Relaxed structures: SnGe3SSe3

Sheets with different numbers of (0001) layers were taken from layered SnGe3SSe3, stacked as in the bulk. Indices refer to the conventional cell of the ordered crystal (R3m). Each sheet stands free in vacuum, and its atoms and in-plane lattice relaxed.

A sheet of SnGe3SSe3 (R3m), 1 layer, relaxed in rev-vdW-DF2 (VASP):
8
Lattice="3.7923 0 0 -1.8962 3.2842 0 0 0 24.8261" pbc="T T F"
Ge 0 0 5.674
Se 0 2.189 7.084
Sn 1.896 1.095 10.107
Se 0 0 11.766
Ge 0 2.189 14.057
S 1.896 1.095 15.294
Ge 0 0 17.542
Se 0 2.189 18.91

A sheet of SnGe3SSe3 (R3m), 2 layers, relaxed in rev-vdW-DF2 (VASP):
16
Lattice="3.8764 0 0 -1.9382 3.3571 0 0 0 38.6869" pbc="T T F"
Ge 0 0 5.651
Se 0 2.238 7.034
Sn 1.938 1.119 9.773
Se 0 0 11.414
Ge 0 2.238 13.578
S 1.938 1.119 14.798
Ge 0 0 16.874
Se 0 2.238 18.262
Ge 1.938 1.119 20.437
Se 0 0 21.821
Sn 0 2.238 24.343
Se 1.938 1.119 25.981
Ge 0 0 28.13
S 0 2.238 29.349
Ge 1.938 1.119 31.487
Se 0 0 32.823
